Relaxed structures: YIrSn

In YIrSn, one Ir atom in 8 was replaced by Cu, Pd or Pt. All runs used one cell of 24 atoms, in which the atoms and the lattice relaxed.

YIrSn (Pnma), relaxed in r2SCAN:
{"group": "Pnma", "cell": {"a": 6.996, "b": 4.551, "c": 7.992}, "sites": [["Ir", "4c", 0.2304, 0.75, 0.3967], ["Sn", "4c", 0.1644, 0.25, 0.5735], ["Y", "4c", 0.0206, 0.25, 0.1883]]}

YIrSn (Pnma), relaxed in PBEsol:
{"group": "Pnma", "cell": {"a": 6.902, "b": 4.523, "c": 7.96}, "sites": [["Ir", "4c", 0.2327, 0.75, 0.3965], ["Sn", "4c", 0.1646, 0.25, 0.573], ["Y", "4c", 0.0207, 0.25, 0.1885]]}

YIrSn (Pnma), relaxed in HSE06:
{"group": "Pnma", "cell": {"a": 6.93, "b": 4.555, "c": 7.981}, "sites": [["Ir", "4c", 0.2321, 0.75, 0.3942], ["Sn", "4c", 0.1629, 0.25, 0.5712], ["Y", "4c", 0.0223, 0.25, 0.1876]]}

Cu substituting for Ir in YIrSn (Pnma), 1 in 8, relaxed in r2SCAN:
24
Lattice="-7.0792 4.5307 0.0174 7.0792 4.5307 -0.0174 0.0201 -4.5307 -7.9503" pbc="T T T"
Sn -2.329 1.133 -7.293
Sn 4.773 1.133 -7.348
Ir 1.999 1.133 -7.201
Ir -5.116 1.133 -7.134
Y -0.077 -1.168 -6.442
Y -0.077 3.433 -6.442
Y 3.391 3.34 -5.508
Y -3.689 3.456 -5.491
Cu -1.534 1.133 -4.757
Ir 5.523 1.133 -4.76
Sn 1.191 1.133 -4.625
Sn 1.241 5.663 -4.577
Sn -1.22 -1.094 -3.375
Sn -1.22 3.359 -3.375
Ir -5.494 3.408 -3.185
Ir 1.585 3.388 -3.203
Y 3.679 1.133 -2.487
Y -3.479 1.133 -2.366
Y 0.146 1.133 -1.51
Y 0.098 5.663 -1.529
Ir -1.925 3.41 -0.769
Ir 5.154 3.386 -0.787
Sn -4.728 3.42 -0.61
Sn 2.351 3.376 -0.628

Cu substituting for Ir in YIrSn (Pnma), 1 in 8, relaxed in PBEsol:
24
Lattice="-6.9716 4.5014 0.014 6.9716 4.5014 -0.014 0.016 -4.5014 -7.924" pbc="T T T"
Sn -2.294 1.125 -7.272
Sn 4.692 1.125 -7.326
Ir 1.939 1.125 -7.167
Ir -5.062 1.125 -7.109
Y -0.079 -1.16 -6.422
Y -0.079 3.411 -6.422
Y 3.336 3.321 -5.487
Y -3.636 3.431 -5.473
Cu -1.542 1.125 -4.752
Ir 5.422 1.125 -4.748
Sn 1.165 1.125 -4.6
Sn 1.219 5.627 -4.553
Sn -1.201 -1.08 -3.375
Sn -1.201 3.331 -3.375
Ir -5.394 3.387 -3.168
Ir 1.578 3.365 -3.182
Y 3.624 1.125 -2.477
Y -3.423 1.125 -2.361
Y 0.145 1.125 -1.504
Y 0.098 5.627 -1.524
Ir -1.877 3.388 -0.778
Ir 5.094 3.365 -0.792
Sn -4.651 3.397 -0.603
Sn 2.32 3.356 -0.617

Cu substituting for Ir in YIrSn (Pnma), 1 in 8, relaxed in HSE06:
24
Lattice="-7.0348 4.5358 0.0138 7.0348 4.5358 -0.0138 0.016 -4.5358 -7.9369" pbc="T T T"
Sn -2.335 1.134 -7.313
Sn 4.728 1.134 -7.347
Ir 1.965 1.134 -7.175
Ir -5.101 1.134 -7.111
Y -0.086 -1.171 -6.432
Y -0.086 3.439 -6.432
Y 3.36 3.346 -5.499
Y -3.675 3.458 -5.485
Cu -1.544 1.134 -4.765
Ir 5.478 1.134 -4.767
Sn 1.197 1.134 -4.6
Sn 1.228 5.67 -4.554
Sn -1.2 -1.107 -3.376
Sn -1.2 3.375 -3.376
Ir -5.453 3.413 -3.171
Ir 1.581 3.391 -3.185
Y 3.667 1.134 -2.485
Y -3.462 1.134 -2.353
Y 0.154 1.134 -1.508
Y 0.109 5.67 -1.519
Ir -1.907 3.412 -0.782
Ir 5.128 3.392 -0.796
Sn -4.694 3.427 -0.599
Sn 2.341 3.377 -0.613

Pd substituting for Ir in YIrSn (Pnma), 1 in 8, relaxed in r2SCAN:
24
Lattice="-7.0452 4.5518 -0.0026 7.0452 4.5518 0.0026 -0.0029 -4.5518 -7.9769" pbc="T T T"
Sn -2.368 1.138 -7.373
Sn 4.701 1.138 -7.377
Ir -5.141 1.138 -7.171
Ir 1.921 1.138 -7.186
Y -0.121 -1.17 -6.474
Y -0.121 3.446 -6.474
Y 3.363 3.376 -5.514
Y -3.682 3.452 -5.517
Pd -1.564 1.138 -4.781
Ir 5.451 1.138 -4.794
Sn 1.211 1.138 -4.6
Sn 1.191 5.69 -4.581
Sn -1.184 -1.148 -3.382
Sn -1.184 3.424 -3.382
Ir -5.441 3.414 -3.196
Ir 1.604 3.414 -3.193
Y 3.666 1.138 -2.477
Y -3.441 1.138 -2.414
Y 0.133 1.138 -1.524
Y 0.119 5.69 -1.506
Ir -1.917 3.419 -0.796
Ir 5.128 3.408 -0.793
Sn -4.702 3.428 -0.61
Sn 2.343 3.4 -0.608

Pd substituting for Ir in YIrSn (Pnma), 1 in 8, relaxed in PBEsol:
24
Lattice="-6.9371 4.5225 0.0034 6.9371 4.5225 -0.0034 0.0039 -4.5225 -7.9524" pbc="T T T"
Sn 4.636 1.131 -7.362
Sn -2.319 1.131 -7.35
Ir 1.877 1.131 -7.163
Ir -5.073 1.131 -7.141
Y -0.113 -1.161 -6.454
Y -0.113 3.422 -6.454
Y -3.62 3.429 -5.497
Y 3.317 3.355 -5.5
Pd -1.562 1.131 -4.77
Ir 5.35 1.131 -4.786
Sn 1.189 1.131 -4.582
Sn 1.175 5.653 -4.563
Sn -1.164 -1.135 -3.379
Sn -1.164 3.397 -3.379
Ir -5.335 3.392 -3.176
Ir 1.602 3.392 -3.18
Y 3.611 1.131 -2.47
Y -3.383 1.131 -2.402
Y 0.134 1.131 -1.52
Y 0.118 5.653 -1.505
Ir -1.867 3.397 -0.797
Ir 5.07 3.387 -0.801
Sn -4.628 3.405 -0.598
Sn 2.309 3.379 -0.601

Pd substituting for Ir in YIrSn (Pnma), 1 in 8, relaxed in HSE06:
24
Lattice="-6.9883 4.5565 -0.0075 6.9883 4.5565 0.0075 -0.0085 -4.5565 -7.9642" pbc="T T T"
Sn -2.364 1.139 -7.384
Sn 4.645 1.139 -7.376
Ir 1.884 1.139 -7.154
Ir -5.116 1.139 -7.148
Y -0.136 -1.172 -6.468
Y -0.136 3.45 -6.468
Y 3.319 3.384 -5.501
Y -3.669 3.451 -5.509
Pd -1.565 1.139 -4.794
Ir 5.395 1.139 -4.803
Sn 1.198 1.139 -4.571
Sn 1.169 5.696 -4.557
Sn -1.163 -1.153 -3.392
Sn -1.163 3.431 -3.392
Ir -5.387 3.416 -3.177
Ir 1.602 3.419 -3.169
Y 3.649 1.139 -2.474
Y -3.408 1.139 -2.412
Y 0.141 1.139 -1.517
Y 0.13 5.696 -1.497
Ir -1.895 3.422 -0.815
Ir 5.093 3.413 -0.807
Sn -4.657 3.431 -0.596
Sn 2.331 3.404 -0.588

Pt substituting for Ir in YIrSn (Pnma), 1 in 8, relaxed in r2SCAN:
24
Lattice="-7.0367 4.55 -0.0021 7.0367 4.55 0.0021 -0.0024 -4.55 -7.9826" pbc="T T T"
Sn -2.37 1.138 -7.394
Sn 4.694 1.138 -7.384
Ir -5.14 1.138 -7.174
Ir 1.922 1.138 -7.19
Y -0.128 -1.152 -6.476
Y -0.128 3.427 -6.476
Y -3.668 3.424 -5.51
Y 3.369 3.401 -5.508
Pt -1.597 1.138 -4.786
Ir 5.431 1.138 -4.802
Sn 1.206 1.138 -4.605
Sn 1.173 5.688 -4.585
Sn -1.17 -1.156 -3.382
Sn -1.17 3.431 -3.382
Ir -5.434 3.414 -3.192
Ir 1.603 3.411 -3.19
Y 3.658 1.138 -2.486
Y -3.421 1.138 -2.438
Y 0.135 1.138 -1.524
Y 0.134 5.688 -1.499
Ir -1.911 3.417 -0.801
Ir 5.126 3.408 -0.799
Sn -4.69 3.423 -0.606
Sn 2.346 3.402 -0.603

Pt substituting for Ir in YIrSn (Pnma), 1 in 8, relaxed in PBEsol:
24
Lattice="-6.9311 4.5219 0.0013 6.9311 4.5219 -0.0013 0.0014 -4.5219 -7.9582" pbc="T T T"
Sn -2.327 1.13 -7.372
Sn 4.628 1.13 -7.368
Ir 1.876 1.13 -7.166
Ir -5.078 1.13 -7.148
Y -0.122 -1.146 -6.455
Y -0.122 3.407 -6.455
Y -3.609 3.404 -5.493
Y 3.322 3.379 -5.495
Pt -1.59 1.13 -4.775
Ir 5.332 1.13 -4.791
Sn 1.188 1.13 -4.586
Sn 1.158 5.652 -4.567
Sn -1.152 -1.147 -3.377
Sn -1.152 3.408 -3.377
Ir -5.331 3.392 -3.176
Ir 1.6 3.39 -3.177
Y 3.603 1.13 -2.476
Y -3.367 1.13 -2.427
Y 0.134 1.13 -1.521
Y 0.131 5.652 -1.498
Ir -1.864 3.395 -0.802
Ir 5.067 3.388 -0.803
Sn -4.621 3.401 -0.596
Sn 2.311 3.382 -0.597

Pt substituting for Ir in YIrSn (Pnma), 1 in 8, relaxed in HSE06:
24
Lattice="-6.9805 4.5545 0.0001 6.9805 4.5545 -0.0001 0 -4.5545 -7.9675" pbc="T T T"
Sn -2.357 1.139 -7.394
Sn 4.653 1.139 -7.388
Ir 1.902 1.139 -7.16
Ir -5.108 1.139 -7.142
Y -0.135 -1.152 -6.467
Y -0.135 3.429 -6.467
Y -3.649 3.424 -5.497
Y 3.331 3.408 -5.497
Pt -1.586 1.139 -4.793
Ir 5.38 1.139 -4.813
Sn 1.2 1.139 -4.58
Sn 1.154 5.693 -4.561
Sn -1.151 -1.159 -3.391
Sn -1.151 3.436 -3.391
Ir -5.381 3.417 -3.167
Ir 1.6 3.414 -3.167
Y 3.643 1.139 -2.483
Y -3.388 1.139 -2.43
Y 0.144 1.139 -1.522
Y 0.145 5.693 -1.492
Ir -1.888 3.422 -0.817
Ir 5.092 3.41 -0.817
Sn -4.647 3.428 -0.587
Sn 2.334 3.404 -0.587
